HfSn2S3Se3 (P3m1)

HfSn2S3Se3 was built from TiSn2S3Se3 (P3m1; itself made from SnS2 by substitution) by replacing Ti by Hf.

The DFT code relaxed the cell in PBE+D3(BJ), with the DFT code's soft PAW datasets, plane waves to 420 eV, Gaussian smearing of 0.1 eV. That geometry also served for the hybrid HSE06. A copy was also relaxed with r2SCAN+D3(BJ)-ATM.

Computing times, on virtual CPUs of a shared Intel Xeon (Granite Rapids) server
Method | k-points | One run
PBE+D3(BJ) | 10×10×2 | 1.7 min on 1 CPU
r2SCAN+D3(BJ)-ATM | 10×10×2 | 1.7 min on 1 CPU
HSE06 | 6×6×1 | 4 min on 1 CPU
One run is the wall time to compute the 9-atom cell from scratch, at fixed geometry with those k-points, plus any analysis of its bands, orbitals and charges, which differs between methods.

The HSE06 k-mesh misses a band edge, which was reached by a step of 0.09 eV along the PBE+D3(BJ) bands. The formation energy's elemental references include the S8 molecule.

The crystal is trigonal (P3m1). Its primitive cell in POSCAR format:
HfSn2S3Se3
1.0
3.7208 0 0
-1.8604 3.2223 0
0 0 17.8273
S Hf Se Sn
3 1 3 2
Direct
0.3333 0.6667 0.0872
0.3333 0.6667 0.421
0.6667 0.3333 0.581
0 0 0.6579
0.6667 0.3333 0.2476
0.3333 0.6667 0.7486
0.6667 0.3333 0.9136
0 0 0.0046
0 0 0.3385

Hf has 3 S at 2.55 and 3 Se at 2.69 Å; Sn has 3 S at 2.60 and 3 Se at 2.69 Å.

Band gap (eV): PBE+D3(BJ) gives 0.63, HSE06 gives 1.32, r2SCAN+D3(BJ)-ATM gives 0.99
Formation energy (eV/atom): PBE+D3(BJ) gives −0.797, r2SCAN+D3(BJ)-ATM gives −0.905
Volume per atom (Å³): PBE+D3(BJ) gives 23.75, r2SCAN+D3(BJ)-ATM gives 24.59

In PBE+D3(BJ) the gap is indirect; the valence edge is mainly Se p and S p.